Relaxed structures: HfZr3Ta4N4

In HfZr3Ta4N4, every Ta atom was replaced by V, Nb, Mo or W. Each began in the structure of HfZr3Ta4N4, and the atoms and the lattice relaxed within its symmetry.

HfZr3Ta4N4 (I4mm), relaxed in OFR2 (VASP):
{"group": "I4mm", "cell": {"a": 4.68, "c": 15.555}, "sites": [["Hf", "2a", 0, 0, 0.8212], ["N", "2a", 0, 0, 0.1795], ["N", "2a", 0, 0, 0.6819], ["N", "4b", 0, 0.5, 0.32], ["Ta", "2a", 0, 0, 0.0439], ["Ta", "2a", 0, 0, 0.5447], ["Ta", "4b", 0, 0.5, 0.4557], ["Zr", "2a", 0, 0, 0.3214], ["Zr", "4b", 0, 0.5, 0.1779]]}

HfZr3Ta4N4 (I4mm), relaxed in HSE06 (our DFT code):
{"group": "I4mm", "cell": {"a": 4.706, "c": 15.493}, "sites": [["Hf", "2a", 0, 0, 0.8213], ["N", "2a", 0, 0, 0.1794], ["N", "2a", 0, 0, 0.6812], ["N", "4b", 0, 0.5, 0.3203], ["Ta", "2a", 0, 0, 0.0442], ["Ta", "2a", 0, 0, 0.5447], ["Ta", "4b", 0, 0.5, 0.4557], ["Zr", "2a", 0, 0, 0.3211], ["Zr", "4b", 0, 0.5, 0.178]]}

HfZr3V4N4 (I4mm), relaxed in PBEsol (our DFT code):
{"group": "I4mm", "cell": {"a": 4.524, "c": 14.552}, "sites": [["Hf", "2a", 0, 0, 0.8284], ["N", "2a", 0, 0, 0.1734], ["N", "2a", 0, 0, 0.6754], ["N", "4b", 0, 0.5, 0.3261], ["V", "2a", 0, 0, 0.0359], ["V", "2a", 0, 0, 0.5367], ["V", "4b", 0, 0.5, 0.4635], ["Zr", "2a", 0, 0, 0.3282], ["Zr", "4b", 0, 0.5, 0.1715]]}

HfZr3V4N4 (I4mm), relaxed in r2SCAN+SOC (our DFT code):
{"group": "I4mm", "cell": {"a": 4.555, "c": 14.638}, "sites": [["Hf", "2a", 0, 0, 0.8306], ["N", "2a", 0, 0, 0.1748], ["N", "2a", 0, 0, 0.6771], ["N", "4b", 0, 0.5, 0.3247], ["V", "2a", 0, 0, 0.0354], ["V", "2a", 0, 0, 0.5362], ["V", "4b", 0, 0.5, 0.4638], ["Zr", "2a", 0, 0, 0.3305], ["Zr", "4b", 0, 0.5, 0.1692]]}

HfZr3Nb4N4 (I4mm), relaxed in PBEsol (our DFT code) (doubtful: two programs disagree under PBEsol):
{"group": "I4mm", "cell": {"a": 4.644, "c": 15.628}, "sites": [["Hf", "2a", 0, 0, 0.821], ["N", "2a", 0, 0, 0.1798], ["N", "2a", 0, 0, 0.6819], ["N", "4b", 0, 0.5, 0.3197], ["Nb", "2a", 0, 0, 0.0435], ["Nb", "2a", 0, 0, 0.5442], ["Nb", "4b", 0, 0.5, 0.4562], ["Zr", "2a", 0, 0, 0.3207], ["Zr", "4b", 0, 0.5, 0.1786]]}

HfZr3Nb4N4 (I4mm), relaxed in r2SCAN+SOC (our DFT code):
{"group": "I4mm", "cell": {"a": 4.692, "c": 15.662}, "sites": [["Hf", "2a", 0, 0, 0.8216], ["N", "2a", 0, 0, 0.1804], ["N", "2a", 0, 0, 0.6828], ["N", "4b", 0, 0.5, 0.3192], ["Nb", "2a", 0, 0, 0.0428], ["Nb", "2a", 0, 0, 0.5436], ["Nb", "4b", 0, 0.5, 0.4568], ["Zr", "2a", 0, 0, 0.3215], ["Zr", "4b", 0, 0.5, 0.1776]]}

HfZr3Mo4N4 (I4mm), relaxed in PBEsol (our DFT code):
{"group": "I4mm", "cell": {"a": 4.516, "c": 15.431}, "sites": [["Hf", "2a", 0, 0, 0.8271], ["Mo", "2a", 0, 0, 0.0419], ["Mo", "2a", 0, 0, 0.5426], ["Mo", "4b", 0, 0.5, 0.4576], ["N", "2a", 0, 0, 0.1815], ["N", "2a", 0, 0, 0.6831], ["N", "4b", 0, 0.5, 0.318], ["Zr", "2a", 0, 0, 0.3271], ["Zr", "4b", 0, 0.5, 0.1727]]}

HfZr3Mo4N4 (I4mm), relaxed in r2SCAN+SOC (our DFT code):
{"group": "I4mm", "cell": {"a": 4.528, "c": 15.659}, "sites": [["Hf", "2a", 0, 0, 0.8288], ["Mo", "2a", 0, 0, 0.0419], ["Mo", "2a", 0, 0, 0.5428], ["Mo", "4b", 0, 0.5, 0.4574], ["N", "2a", 0, 0, 0.183], ["N", "2a", 0, 0, 0.6848], ["N", "4b", 0, 0.5, 0.3166], ["Zr", "2a", 0, 0, 0.3292], ["Zr", "4b", 0, 0.5, 0.1708]]}

HfZr3W4N4 (I4mm), relaxed in PBEsol (our DFT code):
{"group": "I4mm", "cell": {"a": 4.541, "c": 15.389}, "sites": [["Hf", "2a", 0, 0, 0.8273], ["N", "2a", 0, 0, 0.1812], ["N", "2a", 0, 0, 0.6827], ["N", "4b", 0, 0.5, 0.3183], ["W", "2a", 0, 0, 0.0425], ["W", "2a", 0, 0, 0.5432], ["W", "4b", 0, 0.5, 0.4571], ["Zr", "2a", 0, 0, 0.3274], ["Zr", "4b", 0, 0.5, 0.1725]]}

HfZr3W4N4 (I4mm), relaxed in OFR2 (VASP):
{"group": "I4mm", "cell": {"a": 4.539, "c": 15.51}, "sites": [["Hf", "2a", 0, 0, 0.8288], ["N", "2a", 0, 0, 0.1824], ["N", "2a", 0, 0, 0.6843], ["N", "4b", 0, 0.5, 0.3171], ["W", "2a", 0, 0, 0.0424], ["W", "2a", 0, 0, 0.5433], ["W", "4b", 0, 0.5, 0.4569], ["Zr", "2a", 0, 0, 0.3292], ["Zr", "4b", 0, 0.5, 0.1708]]}

HfZr3W4N4 (I4mm), relaxed in r2SCAN+SOC (our DFT code):
{"group": "I4mm", "cell": {"a": 4.55, "c": 15.591}, "sites": [["Hf", "2a", 0, 0, 0.8298], ["N", "2a", 0, 0, 0.1824], ["N", "2a", 0, 0, 0.6842], ["N", "4b", 0, 0.5, 0.317], ["W", "2a", 0, 0, 0.0424], ["W", "2a", 0, 0, 0.5432], ["W", "4b", 0, 0.5, 0.4569], ["Zr", "2a", 0, 0, 0.33], ["Zr", "4b", 0, 0.5, 0.1701]]}

HfZr3W4N4 (I4mm), relaxed in HSE06 (our DFT code):
{"group": "I4mm", "cell": {"a": 4.534, "c": 15.552}, "sites": [["Hf", "2a", 0, 0, 0.8294], ["N", "2a", 0, 0, 0.1826], ["N", "2a", 0, 0, 0.6839], ["N", "4b", 0, 0.5, 0.3169], ["W", "2a", 0, 0, 0.0424], ["W", "2a", 0, 0, 0.543], ["W", "4b", 0, 0.5, 0.4572], ["Zr", "2a", 0, 0, 0.3296], ["Zr", "4b", 0, 0.5, 0.1704]]}
